Relaxed structures: Mo10CuRhAl4

In Mo10CuRhAl4, every Rh atom was replaced by Ni or Ag. Each began in the structure of Mo10CuRhAl4, and the atoms and the lattice relaxed within its symmetry.

Mo10CuNiAl4 (I-42m), relaxed in PBEsol (Quantum ESPRESSO):
{"group": "I-42m", "cell": {"a": 6.85, "c": 9.924}, "sites": [["Al", "8i", 0.2493, 0.2493, 0.1157], ["Cu", "2b", 0, 0, 0.5], ["Mo", "4e", 0, 0, 0.2478], ["Mo", "16j", 0.1261, 0.3733, 0.3684], ["Ni", "2a", 0, 0, 0]]}

Mo10CuAgAl4 (I-42m), relaxed in PBEsol (Quantum ESPRESSO):
{"group": "I-42m", "cell": {"a": 6.876, "c": 10.117}, "sites": [["Ag", "2a", 0, 0, 0], ["Al", "8i", 0.2482, 0.2482, 0.6175], ["Cu", "2b", 0, 0, 0.5], ["Mo", "4e", 0, 0, 0.256], ["Mo", "16j", 0.124, 0.3719, 0.3671]]}
